Relaxed structures: CuF2

Biaxial strain was applied to a sheet of CuF2 in its plane. Positive strain is tensile. Only the atoms relaxed in the strained cells.

A sheet of CuF2, spin-polarized, relaxed in r2SCAN (VASP):
6
Lattice="3.3623 0 0 0 5.2136 0 0 0 14.7291" pbc="T T F"
F 2.006 0.966 6.425
F 3.037 3.573 6.425
Cu 0 0 7.365
Cu 1.681 2.607 7.365
F 0.325 1.641 8.305
F 1.356 4.248 8.305

A sheet of CuF2, spin-polarized, relaxed in PBE (GPAW):
6
Lattice="3.5463 0 0 0 5.3114 0 0 0 14.7291" pbc="T T F"
F 2.185 1.009 6.424
F 3.134 3.665 6.424
Cu 0 0 7.365
Cu 1.773 2.656 7.365
F 0.412 1.646 8.305
F 1.361 4.302 8.305

A sheet of CuF2, spin-polarized, relaxed in rSCAN (GPAW):
6
Lattice="3.2943 0 0 0 5.1933 0 0 0 14.7291" pbc="T T F"
F 1.948 0.96 6.4
F 2.993 3.557 6.4
Cu 0 0 7.365
Cu 1.647 2.597 7.365
F 0.301 1.636 8.329
F 1.346 4.233 8.329

A sheet of CuF2, -1.2% biaxial strain in its plane, spin-polarized, relaxed in r2SCAN (VASP):
6
Lattice="3.3208 0 0 0 5.1517 0 0 0 14.7291" pbc="T T F"
F 1.964 0.947 6.406
F 3.018 3.523 6.406
Cu 0 0 7.365
Cu 1.66 2.576 7.365
F 0.303 1.629 8.323
F 1.357 4.205 8.323

A sheet of CuF2, -1.2% biaxial strain in its plane, spin-polarized, relaxed in PBE (GPAW):
6
Lattice="3.5017 0 0 0 5.2476 0 0 0 14.7291" pbc="T T F"
F 2.138 0.986 6.405
F 3.115 3.61 6.405
Cu 0 0 7.365
Cu 1.751 2.624 7.365
F 0.387 1.637 8.324
F 1.364 4.261 8.324

A sheet of CuF2, -1.2% biaxial strain in its plane, spin-polarized, relaxed in rSCAN (GPAW):
6
Lattice="3.2544 0 0 0 5.1308 0 0 0 14.7291" pbc="T T F"
F 1.909 0.943 6.382
F 2.973 3.508 6.382
Cu 0 0 7.365
Cu 1.627 2.565 7.365
F 0.282 1.623 8.347
F 1.346 4.188 8.347

A sheet of CuF2, +1.2% biaxial strain in its plane, spin-polarized, relaxed in r2SCAN (VASP):
6
Lattice="3.4015 0 0 0 5.2768 0 0 0 14.7291" pbc="T T F"
F 2.051 0.989 6.441
F 3.051 3.627 6.441
Cu 0 0 7.365
Cu 1.701 2.638 7.365
F 0.35 1.65 8.288
F 1.35 4.288 8.288

A sheet of CuF2, +1.2% biaxial strain in its plane, spin-polarized, relaxed in PBE (GPAW):
6
Lattice="3.5868 0 0 0 5.3751 0 0 0 14.7291" pbc="T T F"
F 2.236 1.036 6.439
F 3.144 3.723 6.439
Cu 0 0 7.365
Cu 1.793 2.688 7.365
F 0.443 1.652 8.29
F 1.351 4.339 8.29

A sheet of CuF2, +1.2% biaxial strain in its plane, spin-polarized, relaxed in rSCAN (GPAW):
6
Lattice="3.3335 0 0 0 5.2554 0 0 0 14.7291" pbc="T T F"
F 1.985 0.978 6.419
F 3.015 3.605 6.419
Cu 0 0 7.365
Cu 1.667 2.628 7.365
F 0.318 1.65 8.31
F 1.348 4.278 8.31

A sheet of CuF2, +2.4% biaxial strain in its plane, spin-polarized, relaxed in r2SCAN (VASP):
6
Lattice="3.4418 0 0 0 5.3394 0 0 0 14.7291" pbc="T T F"
F 2.095 1.009 6.458
F 3.067 3.679 6.458
Cu 0 0 7.365
Cu 1.721 2.67 7.365
F 0.374 1.661 8.271
F 1.347 4.33 8.271

A sheet of CuF2, +2.4% biaxial strain in its plane, spin-polarized, relaxed in PBE (GPAW):
6
Lattice="3.6293 0 0 0 5.4388 0 0 0 14.7291" pbc="T T F"
F 2.291 1.064 6.453
F 3.153 3.783 6.453
Cu 0 0 7.365
Cu 1.815 2.719 7.365
F 0.476 1.656 8.276
F 1.339 4.375 8.276

A sheet of CuF2, +2.4% biaxial strain in its plane, spin-polarized, relaxed in rSCAN (GPAW):
6
Lattice="3.373 0 0 0 5.3177 0 0 0 14.7291" pbc="T T F"
F 2.026 0.996 6.436
F 3.033 3.655 6.436
Cu 0 0 7.365
Cu 1.687 2.659 7.365
F 0.34 1.663 8.293
F 1.347 4.321 8.293
